Relaxed structures from a DFT study of Be on Hf's site in HfO2 (Pca21)

They can include metastable forms and reference structures, such as a clean host or a free molecule. Learned potentials proposed many of the starting structures, and made any amorphous part.

A periodic cell (BeHf63O128, charge +1, atomic moments summing to 0.9 μB), relaxed in r2SCAN:
192
Lattice="0 10.0601 10.1175 0 10.0601 -10.1175 -10.4923 10.0601 0" pbc="T T T"
O -9.121 20.005 -8.863
O -1.153 10.287 -8.849
O -3.895 14.944 -8.808
O -6.473 15.28 -8.843
O -1.882 12.923 -8.36
O -7.187 17.964 -8.288
Hf -0.173 8.859 -7.576
Hf -2.765 11.23 -7.599
Hf -5.442 13.918 -7.562
Hf -8.04 16.265 -7.583
O -1.413 10.245 -6.319
O -4.057 14.908 -6.305
O -6.674 15.265 -6.311
O -9.27 19.918 -6.318
O -0.708 7.891 -5.768
O -3.333 12.235 -5.796
O -5.955 12.904 -5.773
O -0.723 12.921 -5.751
O -8.575 17.258 -5.764
O -3.343 17.27 -5.765
O -5.959 17.944 -5.77
O -8.558 22.283 -5.729
Hf -2.453 8.884 -5.052
Hf -5.058 11.228 -5.063
Hf -10.314 16.28 -5.081
Hf -7.699 18.947 -5.051
Hf -10.318 21.289 -5.058
Hf -7.688 13.887 -5.049
Hf -2.471 13.91 -5.032
Hf -5.085 16.265 -5.034
O -1.191 5.241 -3.789
O -3.839 9.865 -3.799
O -6.464 10.232 -3.809
O -1.212 10.234 -3.794
O -9.083 14.894 -3.805
O -3.841 14.899 -3.776
O -6.465 15.259 -3.782
O -1.208 15.252 -3.784
O -9.085 19.918 -3.792
O -3.826 19.916 -3.795
O -6.452 20.302 -3.79
O -9.067 24.965 -3.774
O -1.899 17.905 -3.294
O -1.927 7.863 -3.248
O -4.545 12.222 -3.249
O -7.173 12.893 -3.229
O -1.931 12.9 -3.237
O -9.783 17.241 -3.241
O -4.55 17.257 -3.23
O -7.166 17.942 -3.239
O -9.796 22.28 -3.239
O -7.159 22.969 -3.232
Hf -0.098 3.898 -2.664
Hf -8.036 11.107 -2.601
Hf -2.788 6.186 -2.488
Hf -5.412 8.877 -2.53
Hf -0.181 8.869 -2.534
Hf -2.796 11.22 -2.517
Hf -5.434 13.897 -2.519
Hf -0.177 13.9 -2.514
Hf -8.033 16.279 -2.528
Hf -2.788 16.265 -2.524
Hf -5.413 18.954 -2.516
Hf -8.049 21.283 -2.526
O -1.52 20.176 -1.369
O -4.024 9.842 -1.262
O -1.416 10.21 -1.265
O -6.61 10.299 -1.271
O -9.274 14.819 -1.253
O -6.639 15.313 -1.259
O -1.424 15.263 -1.257
O -9.299 19.9 -1.263
O -4.082 19.969 -1.261
O -6.685 20.299 -1.263
O -9.293 24.936 -1.256
O -1.38 4.883 -1.233
O -4.048 14.887 -1.247
O -0.745 7.782 -0.763
O -3.314 7.154 -0.689
O -5.968 7.91 -0.737
O -3.364 12.233 -0.723
O -6.052 12.902 -0.703
O -0.727 12.893 -0.716
O -8.577 17.219 -0.705
O -3.321 17.284 -0.73
O -0.685 17.925 -0.698
O -5.953 17.951 -0.707
O -8.574 22.279 -0.715
O -3.205 22.31 -0.72
O -5.927 22.971 -0.713
O -8.545 27.267 -0.657
O -8.665 12.201 -0.619
O -10.026 12.146 -0.397
Hf -5.131 6.239 0.011
Hf -7.741 8.933 -0.022
Hf -2.461 8.875 0.006
Hf -5.078 11.22 0
Hf -2.457 13.911 0.013
Hf -10.318 16.226 0.024
Hf -5.037 16.288 -0.001
Hf -7.697 18.931 0.002
Hf -2.412 18.97 -0.002
Hf -10.318 21.284 0.001
Hf -5.066 21.293 0.01
Hf -7.704 23.968 0.006
Hf -10.312 26.306 0.012
Hf -2.623 3.907 0.12
Hf -7.634 14.036 0.051
Be -10.292 11.067 0.951
O -1.209 10.231 1.246
O -9.069 19.928 1.249
O -1.256 5.244 1.274
O -3.843 9.877 1.254
O -6.474 10.256 1.266
O -9.105 14.878 1.294
O -3.834 14.904 1.281
O -6.463 15.293 1.264
O -1.21 15.268 1.275
O -3.8 19.952 1.263
O -6.431 20.301 1.253
O -9.077 24.94 1.277
O -4.558 7.226 1.811
O -1.931 7.9 1.816
O -4.556 12.235 1.815
O -7.189 12.935 1.814
O -1.92 12.907 1.821
O -9.795 17.253 1.788
O -4.529 17.266 1.808
O -7.17 17.95 1.832
O -1.909 17.956 1.832
O -9.79 22.28 1.814
O -4.493 22.342 1.775
O -7.153 22.965 1.81
O -9.789 27.306 1.832
O -9.838 12.186 2.022
Hf -5.44 8.892 2.54
Hf -0.174 8.884 2.521
Hf -2.804 11.226 2.531
Hf -0.169 13.909 2.539
Hf -2.788 16.266 2.542
Hf -5.403 18.944 2.528
Hf -8.041 21.283 2.523
Hf -0.202 3.892 2.589
Hf -2.815 6.246 2.571
Hf -8.011 11.235 2.567
Hf -5.414 13.911 2.558
Hf -8.056 16.276 2.565
O -1.441 5.21 3.808
O -4.039 9.878 3.79
O -6.654 10.249 3.808
O -1.404 10.25 3.773
O -9.301 14.915 3.825
O -4.04 14.896 3.816
O -6.665 15.276 3.798
O -1.421 15.272 3.806
O -9.28 19.925 3.752
O -4.027 19.933 3.784
O -6.649 20.303 3.782
O -9.289 24.959 3.798
O -0.706 7.874 4.311
O -3.317 12.23 4.346
O -5.949 12.909 4.342
O -8.584 17.263 4.337
O -3.327 17.26 4.346
O -5.934 17.936 4.335
O -8.571 22.283 4.329
O -0.691 12.931 4.37
Hf -7.682 18.928 5.031
Hf -10.321 21.272 5.033
Hf -2.431 8.883 5.07
Hf -5.064 11.229 5.075
Hf -7.695 13.922 5.087
Hf -2.447 13.902 5.076
Hf -10.333 16.281 5.114
Hf -5.063 16.26 5.08
O -9.077 19.936 6.229
O -1.193 10.245 6.29
O -6.434 15.265 6.329
O -3.798 14.897 6.355
O -7.142 17.934 6.845
O -4.523 12.239 6.865
O -1.841 12.902 6.898
O -4.51 17.242 6.901
O -9.782 17.266 6.894
O -9.754 22.272 6.89
Hf -2.768 11.21 7.579
Hf -5.417 13.905 7.597
Hf -8.049 16.279 7.617
Hf -0.163 8.924 7.656
O -9.082 19.76 8.708
O -4.078 14.916 8.889
O -6.671 15.263 8.86

A periodic cell (BeHf63O128, charge +2), relaxed in r2SCAN:
192
Lattice="0 10.0601 10.1175 0 10.0601 -10.1175 -10.4923 10.0601 0" pbc="T T T"
O -1.055 10.241 -9.015
O -3.872 14.936 -8.8
O -6.458 15.276 -8.846
O -8.988 19.956 -8.784
O -1.717 12.88 -8.354
O -7.143 17.937 -8.296
Hf -0.106 8.952 -7.651
Hf -2.747 11.241 -7.629
Hf -5.434 13.925 -7.554
Hf -8.043 16.268 -7.574
O -1.377 10.28 -6.385
O -4.05 14.922 -6.294
O -6.675 15.263 -6.311
O -9.223 19.923 -6.287
O -8.675 22.396 -5.982
O -0.692 7.919 -5.786
O -3.326 12.244 -5.83
O -5.954 12.905 -5.779
O -8.57 17.247 -5.758
O -3.348 17.291 -5.772
O -5.957 17.938 -5.763
O -0.758 12.993 -5.633
Hf -2.436 8.884 -5.083
Hf -5.059 11.224 -5.065
Hf -10.332 16.295 -5.062
Hf -10.383 21.268 -5.077
Hf -7.708 13.897 -5.047
Hf -2.5 13.908 -4.993
Hf -5.089 16.264 -5.021
Hf -7.709 18.93 -5.033
O -1.174 5.219 -3.755
O -3.832 9.867 -3.806
O -6.461 10.251 -3.795
O -1.221 10.25 -3.826
O -9.079 14.895 -3.775
O -3.853 14.919 -3.754
O -6.472 15.27 -3.777
O -1.212 15.282 -3.767
O -3.836 19.939 -3.799
O -9.095 19.957 -3.797
O -6.459 20.316 -3.792
O -9.056 24.997 -3.755
O -1.917 7.866 -3.274
O -4.54 12.244 -3.273
O -7.177 12.891 -3.25
O -1.921 17.942 -3.269
O -9.767 22.32 -3.321
O -7.159 22.971 -3.302
O -1.948 12.916 -3.196
O -9.775 17.273 -3.248
O -4.551 17.273 -3.229
O -7.172 17.957 -3.223
Hf -0.078 3.846 -2.582
Hf -2.768 6.187 -2.48
Hf -5.431 8.877 -2.53
Hf -0.184 8.88 -2.536
Hf -8.085 11.19 -2.543
Hf -2.821 11.226 -2.517
Hf -5.449 13.906 -2.519
Hf -0.181 13.906 -2.522
Hf -8.046 16.28 -2.511
Hf -2.8 16.277 -2.502
Hf -5.419 18.961 -2.515
Hf -8.047 21.297 -2.528
O -4.071 9.87 -1.262
O -1.435 10.213 -1.281
O -6.727 10.254 -1.255
O -9.302 19.924 -1.267
O -4.044 19.966 -1.269
O -6.671 20.313 -1.265
O -1.406 4.913 -1.201
O -9.295 14.92 -1.243
O -4.067 14.886 -1.239
O -6.662 15.297 -1.248
O -1.435 15.262 -1.247
O -9.305 24.963 -1.248
O -0.747 7.794 -0.774
O -8.775 12.357 -0.779
O -3.315 7.172 -0.693
O -5.974 7.888 -0.738
O -3.374 12.239 -0.721
O -10.265 12.354 -0.663
O -6.084 12.871 -0.748
O -0.724 12.894 -0.73
O -8.582 17.253 -0.68
O -3.338 17.263 -0.706
O -0.724 17.914 -0.748
O -5.951 17.955 -0.707
O -8.578 22.303 -0.744
O -3.193 22.315 -0.724
O -5.929 22.964 -0.739
O -8.586 27.328 -0.713
Be -0.165 0.662 -0.347
Hf -5.122 6.231 0.001
Hf -7.755 8.904 0.012
Hf -2.459 8.886 0.008
Hf -5.081 11.242 -0.002
Hf -2.464 13.915 0.009
Hf -7.689 13.996 0.041
Hf -10.331 16.247 0.032
Hf -5.064 16.276 0.012
Hf -7.687 18.947 0.003
Hf -2.421 18.945 0.012
Hf -10.316 21.296 0.002
Hf -5.049 21.296 0.001
Hf -7.704 23.972 0.014
Hf -10.336 26.319 0.012
Hf -2.591 3.897 0.141
O -1.191 10.241 1.243
O -1.284 5.284 1.301
O -3.81 9.886 1.26
O -6.386 10.195 1.256
O -9.148 14.834 1.324
O -3.842 14.904 1.283
O -6.489 15.276 1.281
O -1.213 15.28 1.282
O -9.059 19.933 1.26
O -3.784 19.965 1.259
O -6.406 20.311 1.256
O -9.073 24.959 1.276
O -7.179 12.864 1.74
O -4.428 22.382 1.738
O -4.533 7.216 1.795
O -1.917 7.918 1.821
O -4.555 12.241 1.809
O -1.915 12.912 1.803
O -9.796 17.25 1.813
O -4.53 17.272 1.815
O -7.161 17.959 1.832
O -1.898 17.973 1.821
O -9.773 22.299 1.795
O -7.124 22.955 1.791
O -9.767 27.345 1.793
Hf -0.165 8.903 2.533
Hf -7.861 11.091 2.477
Hf -2.794 11.242 2.533
Hf -5.424 13.916 2.548
Hf -0.167 13.915 2.54
Hf -2.78 16.275 2.532
Hf -5.395 18.952 2.536
Hf -8.03 21.293 2.523
Hf -2.821 6.268 2.565
Hf -5.385 8.855 2.558
Hf -8.061 16.299 2.556
Hf -0.262 4.011 2.673
O -9.534 12.3 2.914
O -1.435 5.249 3.829
O -4.03 9.889 3.797
O -6.624 10.23 3.817
O -1.406 10.255 3.769
O -4.047 14.896 3.816
O -6.65 15.318 3.801
O -1.426 15.284 3.818
O -9.267 19.931 3.787
O -3.999 19.94 3.77
O -6.639 20.313 3.784
O -9.303 24.969 3.808
O -9.28 14.951 3.863
O -0.705 7.896 4.336
O -3.345 12.252 4.345
O -6.036 12.893 4.317
O -0.713 12.914 4.331
O -8.568 17.285 4.347
O -3.319 17.266 4.338
O -8.573 22.297 4.294
O -5.924 17.963 4.354
Hf -10.317 21.293 5.028
Hf -2.446 8.904 5.062
Hf -5.064 11.243 5.077
Hf -2.435 13.916 5.088
Hf -7.65 14.062 5.109
Hf -10.324 16.314 5.133
Hf -5.031 16.291 5.078
Hf -7.675 18.958 5.053
O -1.203 10.25 6.293
O -6.433 15.284 6.32
O -9.077 19.913 6.323
O -3.795 14.907 6.362
O -9.742 22.3 6.771
O -4.516 12.253 6.867
O -1.838 12.896 6.903
O -9.779 17.277 6.89
O -4.51 17.25 6.902
O -7.154 17.94 6.857
Hf -0.176 8.899 7.588
Hf -2.774 11.23 7.569
Hf -5.409 13.913 7.604
Hf -8.044 16.291 7.635
O -1.438 10.218 8.8
O -4.073 14.912 8.895
O -6.68 15.262 8.857
O -9.382 19.96 8.906

A periodic cell (BeHf31O64, charge -1, atomic moments summing to 0.9 μB), relaxed in r2SCAN:
96
Lattice="10.4923 0 0 5.2462 -10.0601 0 5.2462 0 -10.1175" pbc="T T T"
Hf 15.887 -8.878 -10.102
Hf 13.266 -6.141 -10.072
Hf 10.629 -3.825 -10.081
Hf 15.903 -3.835 -10.103
Hf 13.267 -1.182 -10.103
Hf 7.977 -1.141 -10.055
Hf 18.517 -6.214 -10.041
O 19.868 -9.839 -9.044
O 14.575 -9.894 -8.875
O 11.932 -0.169 -8.857
O 11.92 -5.192 -8.81
O 17.17 -5.213 -8.84
O 9.292 -4.845 -8.84
O 14.551 -4.816 -8.82
O 6.764 -0.251 -8.729
O 16.472 -7.863 -8.335
O 8.597 -7.184 -8.29
O 13.846 -7.209 -8.337
O 5.978 -2.838 -8.325
O 11.235 -2.83 -8.309
O 8.627 -2.212 -8.323
O 13.844 -2.139 -8.304
O 11.24 -7.865 -7.913
Hf 5.128 -1.077 -7.679
Hf 12.906 -8.863 -7.562
Hf 18.237 -8.88 -7.632
Hf 15.568 -6.207 -7.569
Hf 7.705 -3.849 -7.56
Hf 10.327 -1.168 -7.579
Hf 10.339 -6.203 -7.517
Hf 12.965 -3.822 -7.546
O 9.112 -9.851 -6.4
O 14.34 -9.888 -6.343
O 6.436 -5.204 -6.309
O 11.716 -5.208 -6.275
O 9.063 -4.836 -6.291
O 14.32 -4.843 -6.296
O 6.455 -0.2 -6.275
O 11.736 -0.199 -6.337
O 7.176 -7.888 -5.836
O 15.032 -7.216 -5.806
O 7.165 -2.855 -5.768
O 12.404 -2.845 -5.766
O 4.536 -2.166 -5.808
O 9.79 -2.177 -5.779
O 9.79 -7.158 -5.684
O 12.489 -7.947 -5.587
Hf 10.668 -8.871 -5.059
Hf 15.914 -8.909 -5.102
Hf 8.035 -1.16 -5.053
Hf 13.318 -1.161 -5.083
Hf 8.023 -6.22 -5.026
Hf 13.305 -6.204 -5.005
Hf 5.403 -3.829 -5.045
Hf 10.66 -3.848 -5.021
O 9.275 -9.883 -3.828
O 14.533 -9.86 -3.821
O 6.671 -5.203 -3.765
O 11.916 -5.221 -3.758
O 14.561 -4.866 -3.759
O 9.283 -4.84 -3.768
O 6.645 -0.201 -3.778
O 11.894 -0.218 -3.777
O 5.954 -7.854 -3.384
O 5.94 -2.832 -3.253
O 3.319 -2.207 -3.288
O 8.571 -2.178 -3.268
O 11.162 -7.887 -3.209
O 8.553 -7.221 -3.248
O 13.836 -7.195 -3.187
O 11.193 -2.87 -3.223
Hf 12.9 -8.882 -2.563
Hf 7.589 -8.873 -2.49
Hf 5.122 -6.254 -2.494
Hf 10.284 -6.206 -2.515
Hf 12.944 -3.87 -2.498
Hf 7.676 -3.83 -2.516
Hf 5.027 -1.168 -2.527
Hf 10.312 -1.153 -2.514
O 14.154 -9.971 -1.352
O 8.935 -9.897 -1.27
O 6.337 -0.151 -1.258
O 6.188 -10.038 -1.201
O 11.657 -5.207 -1.238
O 6.385 -5.149 -1.231
O 3.801 -4.974 -1.229
O 9.037 -4.836 -1.244
O 7.13 -7.655 -0.888
O 4.661 -7.543 -0.761
O 12.449 -7.874 -0.715
O 9.748 -7.219 -0.721
O 1.893 -2.814 -0.746
O 7.135 -2.835 -0.723
O 4.491 -2.203 -0.75
O 9.765 -2.196 -0.73
Be 15.357 -9.205 -0.391

A periodic cell (BeHf31O64, charge -1, atomic moments summing to 0.9 μB), relaxed in r2SCAN:
96
Lattice="10.4923 0 0 5.2462 -10.0601 0 5.2462 0 -10.1175" pbc="T T T"
Hf 13.332 -6.167 -10.106
Hf 18.567 -6.241 -10.095
Hf 15.927 -3.87 -10.097
Hf 10.672 -3.848 -10.115
Hf 13.304 -1.15 -10.105
Be 10.991 -7.89 -10
O 14.496 -9.873 -8.873
O 11.854 -0.209 -8.865
O 19.674 -9.94 -8.805
O 11.924 -5.203 -8.849
O 17.17 -5.245 -8.838
O 14.552 -4.872 -8.842
O 9.297 -4.832 -8.833
O 6.69 -0.322 -8.812
O 11.221 -7.831 -8.419
O 16.447 -7.905 -8.302
O 8.568 -7.184 -8.262
O 13.841 -7.214 -8.311
O 5.937 -2.889 -8.285
O 11.176 -2.855 -8.3
O 8.563 -2.173 -8.298
O 13.817 -2.24 -8.311
Hf 12.914 -8.881 -7.626
Hf 18.219 -8.919 -7.62
Hf 10.309 -6.2 -7.563
Hf 15.583 -6.224 -7.574
Hf 7.679 -3.873 -7.574
Hf 12.938 -3.865 -7.559
Hf 5.028 -1.156 -7.624
Hf 10.317 -1.154 -7.597
O 14.316 -9.866 -6.358
O 6.441 -0.176 -6.352
O 9.08 -9.867 -6.295
O 6.439 -5.217 -6.309
O 11.676 -5.212 -6.304
O 14.306 -4.86 -6.312
O 9.057 -4.848 -6.304
O 11.711 -0.197 -6.329
O 7.167 -7.891 -5.777
O 12.393 -7.875 -5.818
O 9.79 -7.212 -5.774
O 15.03 -7.208 -5.766
O 7.158 -2.853 -5.778
O 12.405 -2.861 -5.757
O 4.527 -2.177 -5.772
O 9.793 -2.166 -5.793
Hf 15.92 -8.89 -5.064
Hf 8.052 -1.174 -5.067
Hf 10.657 -8.9 -5.048
Hf 8.035 -6.222 -5.036
Hf 13.285 -6.218 -5.036
Hf 5.411 -3.847 -5.046
Hf 10.654 -3.836 -5.024
Hf 13.296 -1.178 -5.038
O 9.283 -9.884 -3.782
O 14.539 -9.87 -3.834
O 6.671 -5.213 -3.784
O 11.917 -5.22 -3.787
O 9.297 -4.867 -3.785
O 14.54 -4.853 -3.783
O 6.668 -0.196 -3.808
O 11.903 -0.174 -3.79
O 5.953 -7.879 -3.259
O 11.198 -7.887 -3.264
O 8.59 -2.209 -3.305
O 8.574 -7.217 -3.23
O 13.825 -7.207 -3.222
O 5.951 -2.855 -3.249
O 11.196 -2.863 -3.22
O 3.326 -2.185 -3.24
Hf 7.651 -8.882 -2.473
Hf 12.957 -8.915 -2.517
Hf 5.083 -6.214 -2.5
Hf 10.332 -6.212 -2.523
Hf 12.941 -3.868 -2.506
Hf 7.702 -3.844 -2.522
Hf 5.077 -1.17 -2.525
Hf 10.296 -1.151 -2.471
O 14.199 -10.037 -1.38
O 9.091 -9.838 -1.262
O 6.468 -5.206 -1.26
O 11.707 -5.246 -1.257
O 3.84 -4.85 -1.254
O 9.088 -4.835 -1.264
O 1.341 -0.34 -1.324
O 6.403 -0.169 -1.271
O 12.426 -7.904 -0.708
O 7.122 -7.847 -0.686
O 9.785 -7.199 -0.718
O 1.945 -2.92 -0.676
O 7.155 -2.848 -0.732
O 4.538 -2.174 -0.728
O 9.8 -2.208 -0.702
O 4.608 -7.163 -0.645
Hf 10.655 -8.892 0
Hf 2.786 -1.175 -0.043

A periodic cell (BeHf31O64, charge +2), relaxed in HSE06:
96
Lattice="10.4923 0 0 5.2462 -10.0601 0 5.2462 0 -10.1175" pbc="T T T"
Hf 13.341 -6.064 -10.051
Hf 18.341 -6.153 -10.019
Be 10.835 -9.764 -9.911
O 11.083 -8.027 -9.888
O 19.975 -9.986 -9.045
O 14.581 -9.872 -8.873
O 9.222 -4.787 -8.854
O 11.872 -5.194 -8.823
O 17.095 -5.171 -8.808
O 14.506 -4.809 -8.834
O 6.699 -0.2 -8.842
O 11.968 -0.114 -8.85
O 11.277 -7.808 -8.508
O 16.504 -7.792 -8.376
O 8.675 -7.216 -8.425
O 11.194 -2.83 -8.361
O 13.863 -7.186 -8.293
O 5.945 -2.837 -8.322
O 8.586 -2.123 -8.291
O 13.808 -2.147 -8.285
Hf 13.026 -8.919 -7.614
Hf 18.218 -8.829 -7.601
Hf 10.269 -6.073 -7.561
Hf 7.677 -3.781 -7.57
Hf 12.924 -3.797 -7.55
Hf 5.083 -1.161 -7.598
Hf 10.362 -1.163 -7.58
Hf 15.554 -6.181 -7.534
O 9.092 -9.839 -6.391
O 14.355 -9.835 -6.347
O 6.444 -5.177 -6.308
O 11.657 -5.157 -6.293
O 9.058 -4.821 -6.33
O 14.29 -4.829 -6.309
O 6.478 -0.144 -6.346
O 11.715 -0.149 -6.315
O 12.339 -7.817 -5.932
O 9.735 -7.2 -5.857
O 7.129 -7.85 -5.826
O 7.13 -2.816 -5.79
O 12.37 -2.814 -5.779
O 4.51 -2.125 -5.77
O 9.774 -2.145 -5.803
O 15.019 -7.167 -5.733
Hf 10.646 -8.872 -5.089
Hf 15.893 -8.87 -5.051
Hf 8.021 -6.193 -5.061
Hf 13.229 -6.195 -5.056
Hf 5.39 -3.796 -5.077
Hf 8.034 -1.142 -5.075
Hf 13.27 -1.139 -5.073
Hf 10.639 -3.802 -5.003
O 14.5 -9.854 -3.848
O 9.228 -9.838 -3.817
O 6.626 -5.191 -3.812
O 11.893 -5.2 -3.771
O 9.256 -4.87 -3.8
O 14.492 -4.777 -3.804
O 6.615 -0.186 -3.819
O 11.873 -0.169 -3.767
O 11.187 -7.847 -3.329
O 13.851 -7.194 -3.253
O 3.289 -2.155 -3.26
O 8.585 -2.198 -3.321
O 5.931 -7.884 -3.174
O 8.514 -7.22 -3.242
O 5.935 -2.859 -3.248
O 11.197 -2.86 -3.203
Hf 5.106 -6.107 -2.696
Hf 12.925 -8.894 -2.562
Hf 5.04 -1.165 -2.553
Hf 7.652 -8.933 -2.518
Hf 10.285 -6.21 -2.538
Hf 7.696 -3.817 -2.536
Hf 12.922 -3.849 -2.509
Hf 10.271 -1.124 -2.506
O 14.16 -9.999 -1.403
O 9.013 -9.894 -1.269
O 6.436 -5.31 -1.255
O 9.072 -4.812 -1.266
O 6.359 -0.158 -1.264
O 3.851 -5.17 -1.24
O 11.64 -5.219 -1.24
O 1.124 -0.194 -1.164
O 12.461 -7.854 -0.762
O 9.671 -7.238 -0.762
O 4.491 -2.253 -0.79
O 1.942 -2.922 -0.681
O 7.147 -2.886 -0.737
O 9.763 -2.185 -0.747
O 7.107 -7.895 -0.415
Hf 10.665 -8.862 -0.002
Hf 5.419 -3.866 -0.009
Hf 10.628 -3.816 -0.005
Hf 2.797 -1.202 0
Hf 8.034 -1.155 -0.011

A periodic cell (BeHf31O64, charge +1, net moment 1 μB), relaxed in HSE06:
96
Lattice="10.4923 0 0 5.2462 -10.0601 0 5.2462 0 -10.1175" pbc="T T T"
Hf 13.33 -6.067 -10.079
Hf 18.349 -6.136 -10.02
Be 10.676 -9.035 -9.148
O 14.517 -9.849 -8.895
O 19.812 -9.805 -8.876
O 9.221 -4.793 -8.855
O 14.484 -4.808 -8.854
O 6.588 -0.091 -8.89
O 11.904 -0.148 -8.889
O 11.857 -5.227 -8.835
O 17.08 -5.171 -8.811
O 16.46 -7.825 -8.358
O 8.603 -7.175 -8.379
O 13.792 -7.17 -8.311
O 11.17 -2.853 -8.35
O 5.933 -2.837 -8.303
O 8.529 -2.1 -8.291
O 13.797 -2.131 -8.298
O 11.131 -7.938 -8.088
Hf 12.957 -8.876 -7.578
Hf 18.205 -8.875 -7.626
Hf 15.541 -6.188 -7.55
Hf 7.694 -3.793 -7.565
Hf 12.907 -3.819 -7.572
Hf 5.059 -1.165 -7.602
Hf 10.31 -1.157 -7.621
Hf 10.29 -6.161 -7.545
O 14.356 -9.849 -6.357
O 11.713 -0.172 -6.389
O 9.086 -9.847 -6.344
O 6.443 -5.195 -6.321
O 11.684 -5.199 -6.293
O 9.058 -4.831 -6.314
O 14.298 -4.823 -6.324
O 6.478 -0.192 -6.343
O 7.154 -7.873 -5.826
O 15.035 -7.159 -5.755
O 7.153 -2.845 -5.765
O 12.38 -2.848 -5.792
O 4.529 -2.151 -5.801
O 9.787 -2.163 -5.816
O 12.442 -7.905 -5.725
O 9.772 -7.177 -5.75
Hf 10.672 -8.881 -5.08
Hf 15.904 -8.888 -5.102
Hf 8.03 -6.213 -5.053
Hf 5.404 -3.821 -5.084
Hf 8.056 -1.151 -5.076
Hf 13.277 -1.169 -5.108
Hf 13.259 -6.19 -5.034
Hf 10.64 -3.827 -5.013
O 11.876 -0.178 -3.904
O 9.251 -9.878 -3.825
O 14.52 -9.852 -3.848
O 6.638 -5.198 -3.81
O 11.902 -5.215 -3.761
O 9.262 -4.86 -3.787
O 14.52 -4.805 -3.798
O 6.633 -0.206 -3.815
O 11.175 -7.89 -3.254
O 3.312 -2.174 -3.286
O 8.598 -2.193 -3.308
O 5.974 -7.902 -3.245
O 8.535 -7.212 -3.225
O 13.875 -7.193 -3.214
O 5.938 -2.872 -3.244
O 11.207 -2.866 -3.205
Hf 5.134 -6.152 -2.675
Hf 7.696 -9.01 -2.622
Hf 12.951 -8.904 -2.565
Hf 10.287 -6.22 -2.536
Hf 7.707 -3.811 -2.545
Hf 12.927 -3.842 -2.499
Hf 5.066 -1.175 -2.545
Hf 10.321 -1.101 -2.489
O 14.211 -9.975 -1.386
O 1.403 -0.358 -1.425
O 9.107 -9.827 -1.284
O 6.454 -5.298 -1.257
O 9.078 -4.793 -1.26
O 6.416 -0.173 -1.277
O 3.871 -5.154 -1.238
O 11.642 -5.22 -1.239
O 4.48 -2.227 -0.782
O 12.476 -7.861 -0.735
O 9.678 -7.204 -0.719
O 7.152 -2.868 -0.732
O 9.797 -2.147 -0.714
O 7 -7.935 -0.594
O 1.97 -2.952 -0.649
O 5.7 -7.997 -0.421
Hf 10.663 -8.875 -0.025
Hf 5.401 -3.863 -0.006
Hf 10.644 -3.803 -0.001
Hf 2.749 -1.12 -0.038
Hf 8.048 -1.132 -0.032

A periodic cell (BeHf31O64), relaxed in HSE06:
96
Lattice="10.4923 0 0 5.2462 -10.0601 0 5.2462 0 -10.1175" pbc="T T T"
Hf 13.276 -6.128 -10.081
Hf 10.641 -3.852 -10.104
Hf 15.883 -3.824 -10.104
Hf 18.355 -6.145 -10.006
Be 10.668 -8.882 -9.301
O 14.515 -9.851 -8.89
O 19.819 -9.761 -8.915
O 11.9 -0.151 -8.894
O 6.59 -0.052 -8.929
O 11.863 -5.216 -8.82
O 17.084 -5.173 -8.794
O 9.225 -4.784 -8.838
O 14.483 -4.811 -8.831
O 16.463 -7.821 -8.369
O 8.608 -7.169 -8.367
O 13.791 -7.179 -8.309
O 5.942 -2.809 -8.313
O 11.185 -2.844 -8.338
O 8.531 -2.104 -8.28
O 13.807 -2.115 -8.299
O 11.143 -7.926 -8.083
Hf 12.936 -8.874 -7.584
Hf 18.212 -8.874 -7.646
Hf 7.687 -3.795 -7.552
Hf 12.926 -3.816 -7.56
Hf 10.31 -1.154 -7.616
Hf 5.069 -1.113 -7.638
Hf 10.3 -6.161 -7.542
Hf 15.537 -6.192 -7.549
O 14.351 -9.861 -6.363
O 9.095 -9.841 -6.357
O 6.479 -0.196 -6.351
O 11.728 -0.181 -6.394
O 6.423 -5.19 -6.297
O 11.69 -5.2 -6.282
O 9.05 -4.84 -6.303
O 14.295 -4.829 -6.294
O 7.163 -7.866 -5.861
O 15.024 -7.186 -5.782
O 7.155 -2.854 -5.752
O 12.389 -2.846 -5.78
O 4.54 -2.155 -5.815
O 9.793 -2.174 -5.812
O 12.445 -7.912 -5.699
O 9.779 -7.174 -5.737
Hf 10.672 -8.88 -5.075
Hf 15.917 -8.9 -5.121
Hf 8.057 -1.159 -5.075
Hf 13.299 -1.171 -5.102
Hf 8.022 -6.224 -5.036
Hf 13.285 -6.206 -5.005
Hf 5.392 -3.824 -5.048
Hf 10.652 -3.833 -5.004
O 14.526 -9.86 -3.857
O 11.88 -0.186 -3.897
O 9.254 -9.883 -3.819
O 6.649 -5.221 -3.768
O 9.274 -4.859 -3.777
O 14.556 -4.856 -3.754
O 6.636 -0.213 -3.816
O 11.919 -5.226 -3.747
O 5.999 -7.891 -3.35
O 3.324 -2.209 -3.297
O 8.603 -2.21 -3.315
O 11.181 -7.896 -3.24
O 8.554 -7.227 -3.236
O 13.891 -7.218 -3.186
O 5.947 -2.858 -3.24
O 11.214 -2.883 -3.197
Hf 7.651 -8.983 -2.569
Hf 12.952 -8.913 -2.561
Hf 5.166 -6.228 -2.581
Hf 10.28 -6.228 -2.526
Hf 12.946 -3.865 -2.479
Hf 7.698 -3.822 -2.526
Hf 5.053 -1.171 -2.542
Hf 10.32 -1.121 -2.496
O 14.196 -10.018 -1.408
O 1.392 -0.389 -1.418
O 9.097 -9.833 -1.271
O 6.402 -0.168 -1.281
O 6.44 -5.224 -1.235
O 11.637 -5.236 -1.224
O 3.845 -5.15 -1.214
O 9.052 -4.822 -1.244
O 6.997 -7.832 -0.758
O 4.477 -2.23 -0.78
O 12.499 -7.875 -0.725
O 9.694 -7.21 -0.717
O 7.146 -2.837 -0.728
O 9.793 -2.171 -0.716
O 5.553 -7.857 -0.586
O 1.968 -2.964 -0.642
Hf 10.651 -8.879 -0.023
Hf 2.733 -1.123 -0.035
Hf 8.049 -1.129 -0.029
